Relaxed structures: Sc4ZrPd5

The amount of Mg in Sc4ZrPd5 was varied, by putting it in place of one Sc atom (site 2 of 2) in cells of 50, 20 and 10 atoms. In each cell the atoms and the lattice relaxed.

Sc4ZrPd5 (P4/mmm), relaxed in optB86b-vdW (VASP):
{"group": "P4/mmm", "cell": {"a": 3.246, "c": 16.906}, "sites": [["Pd", "1d", 0.5, 0.5, 0.5], ["Pd", "2h", 0.5, 0.5, 0.1058], ["Pd", "2h", 0.5, 0.5, 0.3024], ["Sc", "2g", 0, 0, 0.2025], ["Sc", "2g", 0, 0, 0.4009], ["Zr", "1a", 0, 0, 0]]}

Sc4ZrPd5 (P4/mmm), relaxed in rMS-RPBEl (VASP):
{"group": "P4/mmm", "cell": {"a": 3.289, "c": 16.923}, "sites": [["Pd", "1d", 0.5, 0.5, 0.5], ["Pd", "2h", 0.5, 0.5, 0.1002], ["Pd", "2h", 0.5, 0.5, 0.3014], ["Sc", "2g", 0, 0, 0.2014], ["Sc", "2g", 0, 0, 0.4007], ["Zr", "1a", 0, 0, 0]]}

Sc4ZrPd5 (P4/mmm), relaxed in HSE06 (our DFT code):
{"group": "P4/mmm", "cell": {"a": 3.296, "c": 16.784}, "sites": [["Pd", "1d", 0.5, 0.5, 0.5], ["Pd", "2h", 0.5, 0.5, 0.0979], ["Pd", "2h", 0.5, 0.5, 0.3014], ["Sc", "2g", 0, 0, 0.2018], ["Sc", "2g", 0, 0, 0.401], ["Zr", "1a", 0, 0, 0]]}

Sc4ZrPd5 (P4/mmm), relaxed in HSE12 (our DFT code):
{"group": "P4/mmm", "cell": {"a": 3.298, "c": 16.763}, "sites": [["Pd", "1d", 0.5, 0.5, 0.5], ["Pd", "2h", 0.5, 0.5, 0.0972], ["Pd", "2h", 0.5, 0.5, 0.3014], ["Sc", "2g", 0, 0, 0.2017], ["Sc", "2g", 0, 0, 0.401], ["Zr", "1a", 0, 0, 0]]}

Mg substituting for Sc (site 2 of 2) in Sc4ZrPd5 (P4/mmm), 5% Mg, relaxed in r2SCAN (our DFT code):
{"group": "P4", "cell": {"a": 7.275, "c": 16.925}, "sites": [["Mg", "1a", 0, 0, 0.4012], ["Pd", "1b", 0.5, 0.5, 0.1051], ["Pd", "1b", 0.5, 0.5, 0.3051], ["Pd", "1b", 0.5, 0.5, 0.4968], ["Pd", "1b", 0.5, 0.5, 0.6986], ["Pd", "1b", 0.5, 0.5, 0.8935], ["Pd", "4d", 0.0978, 0.2929, 0.1064], ["Pd", "4d", 0.0994, 0.298, 0.6965], ["Pd", "4d", 0.1021, 0.306, 0.3018], ["Pd", "4d", 0.1022, 0.3057, 0.5007], ["Pd", "4d", 0.1029, 0.2968, 0.8949], ["Sc", "1a", 0, 0, 0.2086], ["Sc", "1a", 0, 0, 0.5948], ["Sc", "1a", 0, 0, 0.7958], ["Sc", "4d", 0.198, 0.6076, 0.4008], ["Sc", "4d", 0.199, 0.5992, 0.7967], ["Sc", "4d", 0.2004, 0.5991, 0.2034], ["Sc", "4d", 0.2008, 0.5998, 0.5985], ["Zr", "1a", 0, 0, 0.0003], ["Zr", "4d", 0.1993, 0.5956, 0.0003]]}

Mg substituting for Sc (site 2 of 2) in Sc4ZrPd5 (P4/mmm), 5% Mg, relaxed in PBEsol (our DFT code):
{"group": "P4", "cell": {"a": 7.203, "c": 16.812}, "sites": [["Mg", "1a", 0, 0, 0.4012], ["Pd", "1b", 0.5, 0.5, 0.1056], ["Pd", "1b", 0.5, 0.5, 0.3052], ["Pd", "1b", 0.5, 0.5, 0.4969], ["Pd", "1b", 0.5, 0.5, 0.6983], ["Pd", "1b", 0.5, 0.5, 0.8935], ["Pd", "4d", 0.098, 0.2947, 0.1073], ["Pd", "4d", 0.0993, 0.298, 0.6965], ["Pd", "4d", 0.1015, 0.2988, 0.8938], ["Pd", "4d", 0.1019, 0.3059, 0.3018], ["Pd", "4d", 0.1021, 0.3059, 0.5008], ["Sc", "1a", 0, 0, 0.208], ["Sc", "1a", 0, 0, 0.5952], ["Sc", "1a", 0, 0, 0.7963], ["Sc", "4d", 0.198, 0.6072, 0.4008], ["Sc", "4d", 0.1994, 0.5995, 0.7969], ["Sc", "4d", 0.2006, 0.5993, 0.2032], ["Sc", "4d", 0.2008, 0.5999, 0.5986], ["Zr", "1a", 0, 0, 0.0001], ["Zr", "4d", 0.1994, 0.5981, 0.0003]]}

Mg substituting for Sc (site 2 of 2) in Sc4ZrPd5 (P4/mmm), 5% Mg, relaxed in HSE06 (our DFT code):
{"group": "P4", "cell": {"a": 7.35, "c": 16.782}, "sites": [["Mg", "1a", 0, 0, 0.4009], ["Pd", "1b", 0.5, 0.5, 0.0892], ["Pd", "1b", 0.5, 0.5, 0.3065], ["Pd", "1b", 0.5, 0.5, 0.4976], ["Pd", "1b", 0.5, 0.5, 0.6991], ["Pd", "1b", 0.5, 0.5, 0.8994], ["Pd", "4d", 0.0944, 0.2908, 0.1022], ["Pd", "4d", 0.0987, 0.2963, 0.6973], ["Pd", "4d", 0.1031, 0.3064, 0.5009], ["Pd", "4d", 0.1034, 0.3081, 0.3005], ["Pd", "4d", 0.1084, 0.3024, 0.9014], ["Sc", "1a", 0, 0, 0.2079], ["Sc", "1a", 0, 0, 0.5953], ["Sc", "1a", 0, 0, 0.7979], ["Sc", "4d", 0.1979, 0.6074, 0.4006], ["Sc", "4d", 0.1993, 0.5999, 0.7971], ["Sc", "4d", 0.2004, 0.5994, 0.5986], ["Sc", "4d", 0.2019, 0.5985, 0.2025], ["Zr", "1a", 0, 0, 0.0007], ["Zr", "4d", 0.1981, 0.5997, 0.0003]]}

Mg substituting for Sc (site 2 of 2) in Sc4ZrPd5 (P4/mmm), 12.5% Mg, relaxed in r2SCAN (our DFT code):
20
Lattice="-3.2787 3.2787 0 -3.2787 -3.2787 0 3.2787 0 16.5453" pbc="T T T"
Zr -3.279 0 0.003
Zr 0 0 0.022
Pd -1.639 -1.639 1.774
Pd -1.639 1.639 1.774
Sc -3.279 0 3.385
Sc 0 0 3.443
Pd -1.639 -1.639 5.02
Pd -1.639 1.639 5.02
Sc -3.279 0 6.638
Mg 0 0 6.639
Pd -1.639 -1.639 8.269
Pd -1.639 1.639 8.269
Sc 0 0 9.836
Sc -3.279 0 9.893
Pd -1.639 -1.639 11.505
Pd -1.639 1.639 11.505
Sc -3.279 0 13.17
Sc 0 0 13.155
Pd -1.639 -1.639 14.794
Pd -1.639 1.639 14.794

Mg substituting for Sc (site 2 of 2) in Sc4ZrPd5 (P4/mmm), 12.5% Mg, relaxed in PBEsol (our DFT code):
20
Lattice="-3.2513 3.2513 0 -3.2513 -3.2513 0 3.2513 0 16.406" pbc="T T T"
Zr -3.251 0 0.005
Zr 0 0 0.017
Pd -1.626 -1.626 1.767
Pd -1.626 1.626 1.767
Sc -3.251 0 3.354
Sc 0 0 3.403
Pd -1.626 -1.626 4.975
Pd -1.626 1.626 4.975
Sc -3.251 0 6.582
Mg 0 0 6.584
Pd -1.626 -1.626 8.206
Pd -1.626 1.626 8.206
Sc -3.251 0 9.81
Sc 0 0 9.76
Pd -1.626 -1.626 11.408
Pd -1.626 1.626 11.408
Sc -3.251 0 13.062
Sc 0 0 13.051
Pd -1.626 -1.626 14.658
Pd -1.626 1.626 14.658

Mg substituting for Sc (site 2 of 2) in Sc4ZrPd5 (P4/mmm), 12.5% Mg, relaxed in HSE06 (our DFT code):
20
Lattice="-3.2856 3.2856 0 -3.2856 -3.2856 0 3.2856 0 16.6018" pbc="T T T"
Zr -3.286 0 -0.001
Zr 0 0 0.027
Pd -1.643 -1.643 1.737
Pd -1.643 1.643 1.737
Sc -3.286 0 3.399
Sc 0 0 3.46
Pd -1.643 -1.643 5.033
Pd -1.643 1.643 5.033
Sc -3.286 0 6.659
Mg 0 0 6.661
Pd -1.643 -1.643 8.296
Pd -1.643 1.643 8.296
Sc -3.286 0 9.928
Sc 0 0 9.87
Pd -1.643 -1.643 11.548
Pd -1.643 1.643 11.548
Sc -3.286 0 13.211
Sc 0 0 13.194
Pd -1.643 -1.643 14.891
Pd -1.643 1.643 14.891

Mg substituting for Sc (site 2 of 2) in Sc4ZrPd5 (P4/mmm), 12.5% Mg, relaxed in HSE12 (our DFT code):
20
Lattice="-3.2856 3.2856 0 -3.2856 -3.2856 0 3.2856 0 16.5852" pbc="T T T"
Zr -3.286 0 -0.001
Zr 0 0 0.027
Pd -1.643 -1.643 1.735
Pd -1.643 1.643 1.735
Sc -3.286 0 3.397
Sc 0 0 3.46
Pd -1.643 -1.643 5.032
Pd -1.643 1.643 5.032
Sc -3.286 0 6.652
Mg 0 0 6.654
Pd -1.643 -1.643 8.286
Pd -1.643 1.643 8.286
Sc -3.286 0 9.919
Sc 0 0 9.859
Pd -1.643 -1.643 11.532
Pd -1.643 1.643 11.532
Sc -3.286 0 13.196
Sc 0 0 13.177
Pd -1.643 -1.643 14.878
Pd -1.643 1.643 14.878

Mg substituting for Sc (site 2 of 2) in Sc4ZrPd5 (P4/mmm), 25% Mg, relaxed in r2SCAN (our DFT code):
10
Lattice="3.2135 0 0 0 3.2135 0 0 0 16.9961" pbc="T T T"
Zr 0 0 0.029
Pd 1.607 1.607 1.886
Sc 0 0 3.565
Pd 1.607 1.607 5.194
Mg 0 0 6.817
Pd 1.607 1.607 8.447
Sc 0 0 10.072
Pd 1.607 1.607 11.79
Sc 0 0 13.505
Pd 1.607 1.607 15.176

Mg substituting for Sc (site 2 of 2) in Sc4ZrPd5 (P4/mmm), 25% Mg, relaxed in PBEsol (our DFT code):
10
Lattice="3.1834 0 0 0 3.1834 0 0 0 16.904" pbc="T T T"
Zr 0 0 0.026
Pd 1.592 1.592 1.873
Sc 0 0 3.536
Pd 1.592 1.592 5.151
Mg 0 0 6.779
Pd 1.592 1.592 8.415
Sc 0 0 10.027
Pd 1.592 1.592 11.733
Sc 0 0 13.436
Pd 1.592 1.592 15.091

Mg substituting for Sc (site 2 of 2) in Sc4ZrPd5 (P4/mmm), 25% Mg, relaxed in optB86b-vdW (VASP):
10
Lattice="3.204 0 0 0 3.204 0 0 0 16.9619" pbc="T T T"
Zr 0 0 0.026
Pd 1.602 1.602 1.884
Sc 0 0 3.552
Pd 1.602 1.602 5.181
Mg 0 0 6.804
Pd 1.602 1.602 8.435
Sc 0 0 10.057
Pd 1.602 1.602 11.77
Sc 0 0 13.48
Pd 1.602 1.602 15.139

Mg substituting for Sc (site 2 of 2) in Sc4ZrPd5 (P4/mmm), 25% Mg, relaxed in rMS-RPBEl (VASP):
10
Lattice="3.2576 0 0 0 3.2576 0 0 0 16.8438" pbc="T T T"
Zr 0 0 0.027
Pd 1.629 1.629 1.794
Sc 0 0 3.505
Pd 1.629 1.629 5.132
Mg 0 0 6.749
Pd 1.629 1.629 8.374
Sc 0 0 9.991
Pd 1.629 1.629 11.695
Sc 0 0 13.409
Pd 1.629 1.629 15.121

Mg substituting for Sc (site 2 of 2) in Sc4ZrPd5 (P4/mmm), 25% Mg, relaxed in HSE06 (our DFT code):
10
Lattice="3.3035 0 0 0 3.3035 0 0 0 16.2591" pbc="T T T"
Zr 0 0 0.045
Pd 1.652 1.652 1.768
Sc 0 0 3.397
Pd 1.652 1.652 4.984
Mg 0 0 6.52
Pd 1.652 1.652 8.067
Sc 0 0 9.628
Pd 1.652 1.652 11.246
Sc 0 0 12.937
Pd 1.652 1.652 14.573

Mg substituting for Sc (site 2 of 2) in Sc4ZrPd5 (P4/mmm), 25% Mg, relaxed in HSE12 (our DFT code) (doubtful: it relaxed to a cell whose proportions differ from the given one's by over 8%):
10
Lattice="3.3163 0 0 0 3.3163 0 0 0 16.2066" pbc="T T T"
Zr 0 0 0.067
Pd 1.658 1.658 1.714
Sc 0 0 3.381
Pd 1.658 1.658 4.923
Mg 0 0 6.476
Pd 1.658 1.658 7.993
Sc 0 0 9.58
Pd 1.658 1.658 11.194
Sc 0 0 12.903
Pd 1.658 1.658 14.699
